Relaxed structures: SrHfO3

In SrHfO3, one Hf atom in 8 was replaced by Sc, Zr or Ta. All runs used one cell of 40 atoms, in which the atoms and the lattice relaxed.

Sc substituting for Hf in SrHfO3 (Pnma), 1 in 8, spin-polarized, relaxed in r2SCAN:
{"group": "P-1", "cell": {"a": 8.18, "b": 8.18, "c": 10.0, "alpha": 114.03, "beta": 114.01, "gamma": 90.27}, "sites": [["Hf", "1a", 0, 0, 0], ["Hf", "1c", 0, 0.5, 0], ["Hf", "1d", 0.5, 0, 0], ["Hf", "2i", 0.2485, 0.2491, 0.4974], ["Hf", "2i", 0.2503, 0.7506, 0.5003], ["O", "2i", 0.0193, 0.8027, 0.5376], ["O", "2i", 0.0501, 0.7695, 0.0382], ["O", "2i", 0.0838, 0.598, 0.2505], ["O", "2i", 0.152, 0.1706, 0.2485], ["O", "2i", 0.231, 0.0115, 0.9624], ["O", "2i", 0.2339, 0.5183, 0.5355], ["O", "2i", 0.2648, 0.9816, 0.4628], ["O", "2i", 0.2649, 0.4865, 0.0344], ["O", "2i", 0.3477, 0.3352, 0.7462], ["O", "2i", 0.4171, 0.9015, 0.7498], ["O", "2i", 0.4538, 0.7353, 0.9666], ["O", "2i", 0.4821, 0.699, 0.4649], ["Sc", "1e", 0.5, 0.5, 0], ["Sr", "2i", 0.1146, 0.14, 0.7528], ["Sr", "2i", 0.1187, 0.639, 0.7524], ["Sr", "2i", 0.3876, 0.8522, 0.2469], ["Sr", "2i", 0.3933, 0.3671, 0.2475]]}

Sc substituting for Hf in SrHfO3 (Pnma), 1 in 8, spin-polarized, relaxed in PBEsol:
{"group": "P-1", "cell": {"a": 8.144, "b": 8.144, "c": 9.947, "alpha": 114.0, "beta": 113.99, "gamma": 90.37}, "sites": [["Hf", "1c", 0, 0.5, 0], ["Hf", "1d", 0.5, 0, 0], ["Hf", "1e", 0.5, 0.5, 0], ["Hf", "2i", 0.2501, 0.7505, 0.4998], ["Hf", "2i", 0.2509, 0.2516, 0.5024], ["O", "2i", 0.0116, 0.7301, 0.9636], ["O", "2i", 0.0197, 0.2348, 0.5404], ["O", "2i", 0.1002, 0.0855, 0.2535], ["O", "2i", 0.1707, 0.6534, 0.2503], ["O", "2i", 0.1958, 0.4815, 0.4618], ["O", "2i", 0.23, 0.4491, 0.9596], ["O", "2i", 0.2706, 0.0496, 0.0373], ["O", "2i", 0.305, 0.0205, 0.5403], ["O", "2i", 0.3296, 0.8463, 0.7495], ["O", "2i", 0.4048, 0.4259, 0.7515], ["O", "2i", 0.4815, 0.2658, 0.4623], ["O", "2i", 0.4891, 0.7702, 0.0411], ["Sc", "1a", 0, 0, 0], ["Sr", "2i", 0.1343, 0.6114, 0.7525], ["Sr", "2i", 0.14, 0.112, 0.753], ["Sr", "2i", 0.3519, 0.381, 0.2474], ["Sr", "2i", 0.3582, 0.8967, 0.2468]]}

Zr substituting for Hf in SrHfO3 (Pnma), 1 in 8, relaxed in r2SCAN:
{"group": "P-1", "cell": {"a": 8.184, "b": 8.185, "c": 10.003, "alpha": 114.01, "beta": 114.0, "gamma": 90.31}, "sites": [["Hf", "1a", 0, 0, 0], ["Hf", "1c", 0, 0.5, 0], ["Hf", "1d", 0.5, 0, 0], ["Hf", "2i", 0.2501, 0.2499, 0.4998], ["Hf", "2i", 0.2501, 0.7499, 0.5001], ["O", "2i", 0.0183, 0.3, 0.5363], ["O", "2i", 0.0515, 0.2679, 0.0358], ["O", "2i", 0.0829, 0.0981, 0.2498], ["O", "2i", 0.1526, 0.6671, 0.2501], ["O", "2i", 0.2302, 0.5151, 0.9623], ["O", "2i", 0.2361, 0.0181, 0.5363], ["O", "2i", 0.2633, 0.4816, 0.463], ["O", "2i", 0.268, 0.9846, 0.0361], ["O", "2i", 0.3482, 0.8319, 0.75], ["O", "2i", 0.4183, 0.4019, 0.7488], ["O", "2i", 0.4472, 0.2301, 0.9623], ["O", "2i", 0.4814, 0.1993, 0.4627], ["Sr", "2i", 0.108, 0.6355, 0.7494], ["Sr", "2i", 0.1136, 0.1407, 0.7495], ["Sr", "2i", 0.3851, 0.3583, 0.2501], ["Sr", "2i", 0.391, 0.8648, 0.2501], ["Zr", "1e", 0.5, 0.5, 0]]}

Zr substituting for Hf in SrHfO3 (Pnma), 1 in 8, relaxed in PBEsol:
{"group": "P-1", "cell": {"a": 8.15, "b": 8.15, "c": 9.953, "alpha": 113.97, "beta": 113.97, "gamma": 90.44}, "sites": [["Hf", "1a", 0, 0, 0], ["Hf", "1c", 0, 0.5, 0], ["Hf", "1d", 0.5, 0, 0], ["Hf", "2i", 0.2501, 0.2499, 0.4998], ["Hf", "2i", 0.2501, 0.7499, 0.5001], ["O", "2i", 0.0195, 0.3031, 0.5388], ["O", "2i", 0.0541, 0.2692, 0.0384], ["O", "2i", 0.0795, 0.0971, 0.2499], ["O", "2i", 0.1535, 0.6704, 0.2501], ["O", "2i", 0.2293, 0.5151, 0.96], ["O", "2i", 0.2355, 0.0193, 0.5388], ["O", "2i", 0.264, 0.4804, 0.4607], ["O", "2i", 0.2692, 0.9845, 0.0386], ["O", "2i", 0.3473, 0.8286, 0.75], ["O", "2i", 0.4215, 0.4028, 0.749], ["O", "2i", 0.4449, 0.2291, 0.96], ["O", "2i", 0.4802, 0.1964, 0.4604], ["Sr", "2i", 0.106, 0.6366, 0.7495], ["Sr", "2i", 0.1127, 0.143, 0.7496], ["Sr", "2i", 0.3863, 0.3563, 0.2501], ["Sr", "2i", 0.3932, 0.8636, 0.2501], ["Zr", "1e", 0.5, 0.5, 0]]}

Ta substituting for Hf in SrHfO3 (Pnma), 1 in 8, spin-polarized, relaxed in r2SCAN:
{"group": "P-1", "cell": {"a": 8.156, "b": 8.158, "c": 9.989, "alpha": 114.01, "beta": 114.03, "gamma": 90.15}, "sites": [["Hf", "1c", 0, 0.5, 0], ["Hf", "1d", 0.5, 0, 0], ["Hf", "1e", 0.5, 0.5, 0], ["Hf", "2i", 0.2493, 0.2499, 0.5], ["Hf", "2i", 0.2499, 0.7506, 0.5005], ["O", "2i", 0.0144, 0.231, 0.9711], ["O", "2i", 0.0178, 0.7307, 0.5355], ["O", "2i", 0.0974, 0.5879, 0.25], ["O", "2i", 0.1576, 0.1466, 0.2456], ["O", "2i", 0.1959, 0.9826, 0.465], ["O", "2i", 0.2298, 0.9575, 0.9695], ["O", "2i", 0.268, 0.5484, 0.0364], ["O", "2i", 0.3035, 0.5164, 0.5328], ["O", "2i", 0.3329, 0.3477, 0.7495], ["O", "2i", 0.3992, 0.9174, 0.7503], ["O", "2i", 0.4845, 0.7704, 0.4682], ["O", "2i", 0.4898, 0.2685, 0.0377], ["Sr", "2i", 0.1343, 0.11, 0.7504], ["Sr", "2i", 0.1392, 0.6152, 0.751], ["Sr", "2i", 0.3596, 0.886, 0.2501], ["Sr", "2i", 0.3634, 0.3892, 0.2499], ["Ta", "1a", 0, 0, 0]]}

Ta substituting for Hf in SrHfO3 (Pnma), 1 in 8, spin-polarized, relaxed in PBEsol:
{"group": "P-1", "cell": {"a": 8.12, "b": 8.124, "c": 9.941, "alpha": 113.96, "beta": 113.93, "gamma": 90.33}, "sites": [["Hf", "1a", 0, 0, 0], ["Hf", "1c", 0, 0.5, 0], ["Hf", "1d", 0.5, 0, 0], ["Hf", "2i", 0.2501, 0.2507, 0.4998], ["Hf", "2i", 0.2506, 0.7498, 0.5004], ["O", "2i", 0.0171, 0.8071, 0.5344], ["O", "2i", 0.0518, 0.7689, 0.0381], ["O", "2i", 0.0848, 0.5971, 0.2499], ["O", "2i", 0.1533, 0.1697, 0.2505], ["O", "2i", 0.2284, 0.5183, 0.5367], ["O", "2i", 0.2304, 0.0118, 0.9599], ["O", "2i", 0.2702, 0.4842, 0.0304], ["O", "2i", 0.2724, 0.9842, 0.4672], ["O", "2i", 0.3534, 0.3415, 0.7553], ["O", "2i", 0.4203, 0.8986, 0.7502], ["O", "2i", 0.4542, 0.7293, 0.9692], ["O", "2i", 0.4814, 0.6925, 0.4627], ["Sr", "2i", 0.1084, 0.1379, 0.7497], ["Sr", "2i", 0.1134, 0.6417, 0.7509], ["Sr", "2i", 0.3875, 0.8587, 0.2506], ["Sr", "2i", 0.3923, 0.3644, 0.2495], ["Ta", "1e", 0.5, 0.5, 0]]}
